Trigonal CaScNi2As2 from first principles

CaScNi2As2 was derived from CaYNi2As2 (P-3m1) by replacing Y by Sc.

How was it computed?
Our DFT code relaxed the cell in r2SCAN, with our DFT code's soft PAW datasets, plane waves to 500 eV, Gaussian smearing of 0.1 eV. A copy was also relaxed with PBEsol (our DFT code).

Computing times, on virtual CPUs of a shared AMD EPYC server
Method | k-points | One run
r2SCAN (our DFT code) | 11×11×5 | 49 s on 1 CPU
PBEsol (our DFT code) | 11×11×5 | 34 s on 1 CPU
MS2 (VASP) | 11×11×5 | not given
MS1 (VASP) | 11×11×5 | not given
HSE03+SOC (our DFT code) | 9×9×4 | 3.2 min on 16 CPUs
HSE06 (our DFT code) | 9×9×4 | 57 s on 4 CPUs
PBEsol+DMFT (w2dynamics) | 12×12×6 | not given
One run is the wall time to compute the 6-atom cell from scratch, at fixed geometry with those k-points, plus any analysis of its bands, orbitals and charges, which differs between methods. DMFT's k-points and times are for primitive cells, which can have fewer atoms, and one run covers its bands and all the iterations of its loop.

A machine-learned potential finds that this structure, once disturbed, distorts and gains at least 17 meV per atom. The properties listed below are for a state with no moment on Ni. The plasma energy is the unscreened one, from the bands' slopes on the Fermi surface, which was sampled on a fine grid of its own, and not on the k-mesh. It is not the plasmon's energy, which is shifted by transitions between bands. Among metals that have been measured, Drude fits to optical data mostly come within 10% of such values for simple and noble metals. They are up to about 40% lower for transition metals and their compounds, and lower still for strongly correlated ones. The mean over directions is a root mean square, and can be far from the value in any one direction: here the values in the basal plane and along c differ by a factor of up to 3.9. The product ρλ of resistivity and mean free path follows from the Fermi surface alone, which was sampled on a fine grid of its own, and not on the k-mesh. It assumes one mean free path λ for all electrons, and gives neither ρ nor λ by itself. The smaller it is, the less resistivity a thin film's or wire's surfaces add. As a guide to real films it is rough: among metals that have been measured, fits to resistivity against thickness match it for some, and are larger for most, at times tenfold. The mean over directions is a harmonic one, and can be far from the value in any one direction: here the values in the basal plane and along c differ by a factor of up to 5.0.

What does the calculation predict?
Property | Method and value
Formation energy (eV/atom) | r2SCAN gives −0.992, PBEsol gives −0.924
Volume per atom (Å³) | r2SCAN gives 17.56, PBEsol gives 17.10
Drude plasma energy (mean over directions), in eV | r2SCAN gives 3.59, PBEsol gives 3.53
Resistivity times mean free path, ρλ (mean over directions), in 10⁻¹⁶ Ω m² | r2SCAN gives 19.2, PBEsol gives 16.7

It has no band gap in r2SCAN. It has none in HSE03+SOC or HSE06 either. Dynamical mean-field theory (PBEsol+DMFT in w2dynamics; U = 8.5 eV and J = 0.93 eV on Ni d; a static U of 2 eV on As p) describes the paramagnet at 600 K. Such results depend on U and J, and some true Mott insulators stay metals. The paramagnet is a Fermi liquid. It has a mass enhancement of 1.3 and no large unscreened d moment.

What is known of its stability?
At 0 K, PBEsol finds no imaginary vibration at the zone centre, though the machine-learned potential PET-OMat-S finds it unstable, with imaginary vibration at the zone centre (down to 40i cm⁻¹).

Where are the atoms?
data_CaScNi2As2
_symmetry_space_group_name_H-M 'P-3m1'
_symmetry_Int_Tables_number 164
_cell_length_a 3.969
_cell_length_b 3.969
_cell_length_c 7.723
_cell_angle_alpha 90
_cell_angle_beta 90
_cell_angle_gamma 120
loop_
_atom_site_label
_atom_site_fract_x
_atom_site_fract_y
_atom_site_fract_z
Ca1 0 0 0
Ni1 0.3333 0.6667 0.2814
As1 0.6667 0.3333 0.2673
Sc1 0 0 0.5